Relaxed structures: Zr2P2ClBr

The amount of Ge in a sheet of strained Zr2P2ClBr was varied, by putting it in place of one P atom (site 1 of 2) in cells of 24 and 12 atoms. In each cell the atoms relaxed at a fixed lattice.

A sheet of Zr2P2ClBr, under -2% of biaxial strain in its plane, relaxed in PBEsol (GPAW):
6
Lattice="3.7218 0 0 -1.8609 3.2232 0 0 0 19.9302" pbc="T T F"
Cl 0 2.149 6.209
Zr 0 0 7.864
P 1.861 1.074 9.259
P 0 0 10.473
Zr 1.861 1.074 11.869
Br 0 2.149 13.712

Ge substituting for P (site 1 of 2) in a sheet of Zr2P2ClBr, under -2% of biaxial strain in its plane, 12.5% Ge, relaxed in PBEsol (GPAW):
24
Lattice="7.4436 0 0 -3.7218 6.4463 0 0 0 19.9302" pbc="T T F"
Cl 1.861 5.372 6.105
Cl 0.052 2.119 6.173
Cl 3.67 2.119 6.173
Cl -1.861 5.432 6.173
Zr -1.861 3.223 7.712
Zr 1.861 3.321 7.846
Zr 0.085 6.397 7.846
Zr 3.637 6.397 7.846
P 5.583 1.13 9.218
P -0.048 4.27 9.218
P 3.77 4.27 9.218
Ge 1.861 1.074 9.323
P -1.861 3.223 10.307
P 0.011 0.007 10.571
P 3.711 0.007 10.571
P 1.861 3.21 10.571
Zr 5.583 1.267 11.875
Zr -0.167 4.201 11.875
Zr 3.888 4.201 11.875
Zr 1.861 1.074 12.064
Br 1.861 5.372 13.567
Br -0.017 2.159 13.806
Br 3.739 2.159 13.806
Br -1.861 5.352 13.806

Ge substituting for P (site 1 of 2) in a sheet of Zr2P2ClBr, under -2% of biaxial strain in its plane, 25% Ge, relaxed in PBEsol (GPAW):
12
Lattice="0 6.4463 0 -3.7218 0 0 0 0 19.9302" pbc="T T F"
Cl -1.861 5.301 6.013
Cl 0 2.017 6.245
Zr -1.861 3.287 7.748
Zr 0 6.047 7.71
Ge -1.861 0.97 9.294
P 0 4.206 9.284
P -1.861 3.275 10.387
P 0 0.094 10.596
Zr 0 4.249 11.909
Zr -1.861 1.437 12.044
Br -1.861 5.503 13.643
Br 0 2.294 13.899
